Relaxed structures: LiZn2GaO4

In LiZn2GaO4, every O atom was replaced by S or Se. Each began in the structure of LiZn2GaO4, and the atoms and the lattice relaxed within its symmetry.

LiZn2GaO4 (I-42m), relaxed in PBEsol+D3(BJ) (GPAW):
{"group": "I-42m", "cell": {"a": 4.509, "c": 8.868}, "sites": [["Ga", "2b", 0, 0, 0.5], ["Li", "2a", 0, 0, 0], ["O", "8i", 0.2426, 0.2426, 0.6222], ["Zn", "4d", 0, 0.5, 0.25]]}

LiZn2GaO4 (I-42m), relaxed in HSE06 (VASP):
{"group": "I-42m", "cell": {"a": 4.533, "c": 8.906}, "sites": [["Ga", "2b", 0, 0, 0.5], ["Li", "2a", 0, 0, 0], ["O", "8i", 0.2365, 0.2365, 0.6201], ["Zn", "4d", 0, 0.5, 0.25]]}

LiZn2GaSe4 (I-42m), relaxed in PBEsol+D3(BJ) (GPAW):
{"group": "I-42m", "cell": {"a": 5.644, "c": 11.015}, "sites": [["Ga", "2b", 0, 0, 0.5], ["Li", "2a", 0, 0, 0], ["Se", "8i", 0.2469, 0.2469, 0.6254], ["Zn", "4d", 0, 0.5, 0.25]]}
